Relaxed structures: CsHgBrI2

In CsHgBrI2, a fraction x of the I atoms was replaced by Cl. Every composition used one cell of 10 atoms with 4 of these sites, and the atoms and the lattice relaxed.

CsHgBrI2 (P21/m), relaxed in optB88-vdW (VASP):
{"group": "P2_1/m", "cell": {"a": 8.183, "b": 6.846, "c": 8.214, "beta": 107.09}, "sites": [["Br", "2e", 0.3733, 0.75, 0.4044], ["Cs", "2e", 0.2851, 0.25, 0.1951], ["Hg", "2e", 0.1624, 0.75, 0.5943], ["I", "2e", 0.1717, 0.25, 0.6301], ["I", "2e", 0.2512, 0.75, 0.9453]]}

CsHgBrCl2 (P21/m), relaxed in PBEsol (our DFT code):
{"group": "P2_1/m", "cell": {"a": 7.912, "b": 5.932, "c": 9.406, "beta": 114.15}, "sites": [["Br", "2e", 0.0366, 0.75, 0.8302], ["Cl", "2e", 0.397, 0.25, 0.875], ["Cl", "2e", 0.4971, 0.25, 0.3418], ["Cs", "2e", 0.2478, 0.75, 0.2577], ["Hg", "2e", 0.3619, 0.75, 0.8432]]}
